Relaxed structures: Ca2PdAu

In Ca2PdAu, every Au atom was replaced by Cu, Rh or Pt. Each began in the structure of Ca2PdAu, and the atoms and the lattice relaxed within its symmetry.

Ca2PdAu (Fm-3m), relaxed in revTPSS (VASP):
{"group": "Fm-3m", "cell": {"a": 7.089}, "sites": [["Au", "4b", 0, 0, 0.5], ["Ca", "8c", 0.25, 0.25, 0.25], ["Pd", "4a", 0, 0, 0]]}

Ca2PdCu (Fm-3m), relaxed in PBEsol (our DFT code):
{"group": "Fm-3m", "cell": {"a": 6.962}, "sites": [["Ca", "8c", 0.25, 0.25, 0.25], ["Cu", "4b", 0, 0, 0.5], ["Pd", "4a", 0, 0, 0]]}

Ca2PdCu (Fm-3m), relaxed in LDA (Quantum ESPRESSO):
{"group": "Fm-3m", "cell": {"a": 6.828}, "sites": [["Ca", "8c", 0.25, 0.25, 0.25], ["Cu", "4b", 0, 0, 0.5], ["Pd", "4a", 0, 0, 0]]}

Ca2PdCu (Fm-3m), relaxed in OFR2 (VASP):
{"group": "Fm-3m", "cell": {"a": 6.985}, "sites": [["Ca", "8c", 0.25, 0.25, 0.25], ["Cu", "4b", 0, 0, 0.5], ["Pd", "4a", 0, 0, 0]]}

Ca2PdCu (Fm-3m), relaxed in revTPSS (VASP):
{"group": "Fm-3m", "cell": {"a": 7.008}, "sites": [["Ca", "8c", 0.25, 0.25, 0.25], ["Cu", "4b", 0, 0, 0.5], ["Pd", "4a", 0, 0, 0]]}

Ca2PdCu (Fm-3m), relaxed in HSE06 (our DFT code):
{"group": "Fm-3m", "cell": {"a": 7.15}, "sites": [["Ca", "8c", 0.25, 0.25, 0.25], ["Cu", "4b", 0, 0, 0.5], ["Pd", "4a", 0, 0, 0]]}

Ca2PdRh (Fm-3m), relaxed in LDA (Quantum ESPRESSO):
{"group": "Fm-3m", "cell": {"a": 6.705}, "sites": [["Ca", "8c", 0.25, 0.25, 0.25], ["Pd", "4a", 0, 0, 0], ["Rh", "4b", 0, 0, 0.5]]}

Ca2PdRh (Fm-3m), relaxed in OFR2 (VASP):
{"group": "Fm-3m", "cell": {"a": 6.839}, "sites": [["Ca", "8c", 0.25, 0.25, 0.25], ["Pd", "4a", 0, 0, 0], ["Rh", "4b", 0, 0, 0.5]]}

Ca2PdRh (Fm-3m), relaxed in revTPSS (VASP):
{"group": "Fm-3m", "cell": {"a": 6.851}, "sites": [["Ca", "8c", 0.25, 0.25, 0.25], ["Pd", "4a", 0, 0, 0], ["Rh", "4b", 0, 0, 0.5]]}

Ca2PdRh (Fm-3m), relaxed in HSE06 (our DFT code):
{"group": "Fm-3m", "cell": {"a": 6.918}, "sites": [["Ca", "8c", 0.25, 0.25, 0.25], ["Pd", "4a", 0, 0, 0], ["Rh", "4b", 0, 0, 0.5]]}

Ca2PdPt (Fm-3m), relaxed in LDA (Quantum ESPRESSO):
{"group": "Fm-3m", "cell": {"a": 6.782}, "sites": [["Ca", "8c", 0.25, 0.25, 0.25], ["Pd", "4a", 0, 0, 0], ["Pt", "4b", 0, 0, 0.5]]}

Ca2PdPt (Fm-3m), relaxed in revTPSS (VASP):
{"group": "Fm-3m", "cell": {"a": 6.924}, "sites": [["Ca", "8c", 0.25, 0.25, 0.25], ["Pd", "4a", 0, 0, 0], ["Pt", "4b", 0, 0, 0.5]]}

Ca2PdRh (Fm-3m), held on the lattice of Ca2PdAu, relaxed in r2SCAN (our DFT code):
{"group": "Fm-3m", "cell": {"a": 7.117}, "sites": [["Ca", "8c", 0.25, 0.25, 0.25], ["Pd", "4a", 0, 0, 0], ["Rh", "4b", 0, 0, 0.5]]}

Ca2PdRh (Fm-3m), held on the lattice of Ca2PdAu, relaxed in PBEsol (our DFT code):
{"group": "Fm-3m", "cell": {"a": 7.043}, "sites": [["Ca", "8c", 0.25, 0.25, 0.25], ["Pd", "4a", 0, 0, 0], ["Rh", "4b", 0, 0, 0.5]]}

Ca2PdRh (Fm-3m), held on the lattice of Ca2PdAu, relaxed in LDA (Quantum ESPRESSO):
{"group": "Fm-3m", "cell": {"a": 6.925}, "sites": [["Ca", "8c", 0.25, 0.25, 0.25], ["Pd", "4a", 0, 0, 0], ["Rh", "4b", 0, 0, 0.5]]}

Ca2PdRh (Fm-3m), held on the lattice of Ca2PdAu, relaxed in OFR2 (VASP):
{"group": "Fm-3m", "cell": {"a": 7.058}, "sites": [["Ca", "8c", 0.25, 0.25, 0.25], ["Pd", "4a", 0, 0, 0], ["Rh", "4b", 0, 0, 0.5]]}

Ca2PdRh (Fm-3m), held on the lattice of Ca2PdAu, relaxed in revTPSS (VASP):
{"group": "Fm-3m", "cell": {"a": 7.089}, "sites": [["Ca", "8c", 0.25, 0.25, 0.25], ["Pd", "4a", 0, 0, 0], ["Rh", "4b", 0, 0, 0.5]]}

Ca2PdRh (Fm-3m), held on the lattice of Ca2PdAu, relaxed in HSE06 (our DFT code):
{"group": "Fm-3m", "cell": {"a": 7.201}, "sites": [["Ca", "8c", 0.25, 0.25, 0.25], ["Pd", "4a", 0, 0, 0], ["Rh", "4b", 0, 0, 0.5]]}
